Relaxed structures: MgZnO2

The amount of N in MgZnO2 was varied, by putting it in place of one O atom (next to 3 Mg and 2 Zn) in cells of 32, 16 and 8 atoms. In each cell the atoms and the lattice relaxed.

MgZnO2 (P-6m2), relaxed in PBEsol+U (Quantum ESPRESSO):
{"group": "P-6m2", "cell": {"a": 3.48, "c": 4.28}, "sites": [["Mg", "1f", "2/3", "1/3", 0.5], ["O", "1d", "1/3", "2/3", 0.5], ["O", "1e", "2/3", "1/3", 0], ["Zn", "1c", "1/3", "2/3", 0]]}

N substituting for O (next to 3 Mg and 2 Zn) in MgZnO2 (P-6m2), 6.25% N, spin-polarized, relaxed in r2SCAN (VASP):
{"group": "P-6m2", "cell": {"a": 6.97, "c": 8.508}, "sites": [["Mg", "1e", "2/3", "1/3", 0], ["Mg", "1f", "2/3", "1/3", 0.5], ["Mg", "3j", 0.1684, 0.3369, 0], ["Mg", "3k", 0.1665, 0.333, 0.5], ["N", "1a", 0, 0, 0], ["O", "1b", 0, 0, 0.5], ["O", "2i", "2/3", "1/3", 0.2498], ["O", "3j", 0.0012, 0.5006, 0], ["O", "3k", 0.5001, 0.0003, 0.5], ["O", "6n", 0.1665, 0.333, 0.2521], ["Zn", "2g", 0, 0, 0.2463], ["Zn", "6n", 0.5005, 0.0009, 0.2494]]}

N substituting for O (next to 3 Mg and 2 Zn) in MgZnO2 (P-6m2), 6.25% N, spin-polarized, relaxed in PBEsol (VASP):
{"group": "P-6m2", "cell": {"a": 6.983, "c": 8.497}, "sites": [["Mg", "1e", "2/3", "1/3", 0], ["Mg", "1f", "2/3", "1/3", 0.5], ["Mg", "3j", 0.1681, 0.3362, 0], ["Mg", "3k", 0.1662, 0.3324, 0.5], ["N", "1a", 0, 0, 0], ["O", "1b", 0, 0, 0.5], ["O", "2i", "2/3", "1/3", 0.2499], ["O", "3j", 0.0012, 0.5006, 0], ["O", "3k", 0.5002, 0.0003, 0.5], ["O", "6n", 0.1668, 0.3336, 0.2525], ["Zn", "2g", 0, 0, 0.2427], ["Zn", "6n", 0.5004, 0.0008, 0.2496]]}

N substituting for O (next to 3 Mg and 2 Zn) in MgZnO2 (P-6m2), 12.5% N, spin-polarized, relaxed in r2SCAN (VASP):
16
Lattice="-3.4962 0 -4.2335 3.4962 0 -4.2335 3.4962 -6.0618 0" pbc="T T T"
Mg 1.728 -5.06 -6.35
N 3.496 -4.038 -6.35
Mg 0 -2.024 -6.35
O 1.756 -1.006 -6.35
Zn 3.496 -4.037 -4.263
O 0 -2.022 -4.251
O 1.748 -5.052 -4.234
O 5.244 -5.052 -4.234
Zn 0 -4.037 -4.204
O 3.496 -2.022 -4.216
Zn -1.748 -1.017 -4.234
Zn 1.748 -1.017 -4.234
Mg 1.768 -5.06 -2.117
O 3.496 -4.046 -2.117
Mg 0 -1.999 -2.117
O 1.741 -1.006 -2.117

N substituting for O (next to 3 Mg and 2 Zn) in MgZnO2 (P-6m2), 12.5% N, spin-polarized, relaxed in PBEsol (VASP):
16
Lattice="-3.5208 0 -4.2138 3.5208 0 -4.2138 3.5208 -6.0565 0" pbc="T T T"
Mg 1.737 -5.052 -6.321
N 3.521 -4.053 -6.321
Mg 0 -2.021 -6.321
O 1.77 -1.012 -6.321
Zn 3.521 -4.035 -4.277
O 1.76 -5.039 -4.214
O 5.281 -5.039 -4.214
Zn 0 -4.035 -4.151
O 0 -2.011 -4.234
O 3.521 -2.011 -4.194
Zn -1.76 -1.016 -4.214
Zn 1.76 -1.016 -4.214
Mg 1.783 -5.052 -2.107
O 3.521 -4.046 -2.107
Mg 0 -2.004 -2.107
O 1.751 -1.012 -2.107

N substituting for O (next to 3 Mg and 2 Zn) in MgZnO2 (P-6m2), 25% N, spin-polarized, relaxed in r2SCAN (VASP):
8
Lattice="3.5371 0 0 -1.7685 3.0632 0 0 0 8.3644" pbc="T T T"
Zn 0 2.042 0.038
Mg 1.769 1.021 2.091
N 0 2.042 2.091
Zn 0 2.042 4.144
O 1.769 1.021 4.223
Mg 1.769 1.021 6.273
O 0 2.042 6.273
O 1.769 1.021 8.323

N substituting for O (next to 3 Mg and 2 Zn) in MgZnO2 (P-6m2), 25% N, spin-polarized, relaxed in PBEsol (VASP):
8
Lattice="3.5487 0 0 -1.7744 3.0733 0 0 0 8.334" pbc="T T T"
Zn 0 2.049 0.05
Mg 1.774 1.024 2.083
N 0 2.049 2.083
Zn 0 2.049 4.117
O 1.774 1.024 4.209
Mg 1.774 1.024 6.25
O 0 2.049 6.25
O 1.774 1.024 8.292

N substituting for O (next to 3 Mg and 2 Zn) in MgZnO2 (P-6m2), 25% N, spin-polarized, relaxed in PBEsol+U (Quantum ESPRESSO):
8
Lattice="3.5508 0 0 -1.7754 3.0751 0 0 0 8.3978" pbc="T T T"
Zn 0 2.05 0.031
Mg 1.775 1.025 2.099
N 0 2.05 2.099
O 1.775 1.025 4.238
Zn 0 2.05 4.168
Mg 1.775 1.025 6.298
O 0 2.05 6.298
O 1.775 1.025 8.359
